Relaxed structures: InScO3

In InScO3, every In atom was replaced by Ga, Y or Bi. Each began in the structure of InScO3, and the atoms and the lattice relaxed within its symmetry.

InScO3 (R-3c), unstable to distortion according to a learned potential, relaxed in PBEsol (VASP):
{"group": "R-3c", "cell": {"a": 5.507, "c": 14.004}, "sites": [["In", "6a", 0, 0, 0.25], ["O", "18e", 0, 0.3713, 0.25], ["Sc", "6b", 0, 0, 0]]}

InScO3 (R-3c), unstable to distortion according to a learned potential, relaxed in WC (SIESTA):
{"group": "R-3c", "cell": {"a": 5.523, "c": 13.936}, "sites": [["In", "6a", 0, 0, 0.25], ["O", "18e", 0, 0.3741, 0.25], ["Sc", "6b", 0, 0, 0]]}

GaScO3 (R-3c), unstable to distortion according to a learned potential, relaxed in PBE (our DFT code):
{"group": "R-3c", "cell": {"a": 5.301, "c": 14.694}, "sites": [["Ga", "6a", 0, 0, 0.25], ["O", "18e", 0, 0.3434, 0.75], ["Sc", "6b", 0, 0, 0]]}

GaScO3 (R-3c), unstable to distortion according to a learned potential, relaxed in WC (SIESTA):
{"group": "R-3c", "cell": {"a": 5.276, "c": 14.319}, "sites": [["Ga", "6a", 0, 0, 0.25], ["O", "18e", 0, 0.3458, 0.25], ["Sc", "6b", 0, 0, 0]]}

YScO3 (R-3c), unstable to distortion according to a learned potential, relaxed in PBEsol (VASP):
{"group": "R-3c", "cell": {"a": 5.618, "c": 13.502}, "sites": [["O", "18e", 0, 0.3868, 0.25], ["Sc", "6b", 0, 0, 0], ["Y", "6a", 0, 0, 0.25]]}

YScO3 (R-3c), unstable to distortion according to a learned potential, relaxed in WC (SIESTA):
{"group": "R-3c", "cell": {"a": 5.62, "c": 13.481}, "sites": [["O", "18e", 0, 0.3882, 0.25], ["Sc", "6b", 0, 0, 0], ["Y", "6a", 0, 0, 0.25]]}

BiScO3 (R-3c), unstable to distortion according to a learned potential, relaxed in PBEsol (VASP):
{"group": "R-3c", "cell": {"a": 5.733, "c": 13.671}, "sites": [["Bi", "6a", 0, 0, 0.25], ["O", "18e", 0, 0.4013, 0.25], ["Sc", "6b", 0, 0, 0]]}

BiScO3 (R-3c), unstable to distortion according to a learned potential, relaxed in PBE (our DFT code):
{"group": "R-3c", "cell": {"a": 5.781, "c": 13.91}, "sites": [["Bi", "6a", 0, 0, 0.25], ["O", "18e", 0, 0.401, 0.25], ["Sc", "6b", 0, 0, 0]]}

BiScO3 (R-3c), unstable to distortion according to a learned potential, relaxed in WC (SIESTA):
{"group": "R-3c", "cell": {"a": 5.754, "c": 13.643}, "sites": [["Bi", "6a", 0, 0, 0.25], ["O", "18e", 0, 0.4067, 0.25], ["Sc", "6b", 0, 0, 0]]}

GaScO3 (R-3c), held on the lattice of InScO3, relaxed in PBEsol (VASP):
{"group": "R-3c", "cell": {"a": 5.507, "c": 14.004}, "sites": [["Ga", "6a", 0, 0, 0.25], ["O", "18e", 0, 0.3352, 0.75], ["Sc", "6b", 0, 0, 0]]}

GaScO3 (R-3c), held on the lattice of InScO3, relaxed in PBE (our DFT code):
{"group": "R-3c", "cell": {"a": 5.55, "c": 14.262}, "sites": [["Ga", "6a", 0, 0, 0.25], ["O", "18e", 0, 0.3353, 0.25], ["Sc", "6b", 0, 0, 0]]}

GaScO3 (R-3c), held on the lattice of InScO3, relaxed in r2SCAN (our DFT code):
{"group": "R-3c", "cell": {"a": 5.509, "c": 14.064}, "sites": [["Ga", "6a", 0, 0, 0.25], ["O", "18e", 0, 0.3336, 0.25], ["Sc", "6b", 0, 0, 0]]}

GaScO3 (R-3c), held on the lattice of InScO3, relaxed in WC (SIESTA):
{"group": "R-3c", "cell": {"a": 5.523, "c": 13.937}, "sites": [["Ga", "6a", 0, 0, 0.25], ["O", "18e", 0, 0.3383, 0.25], ["Sc", "6b", 0, 0, 0]]}
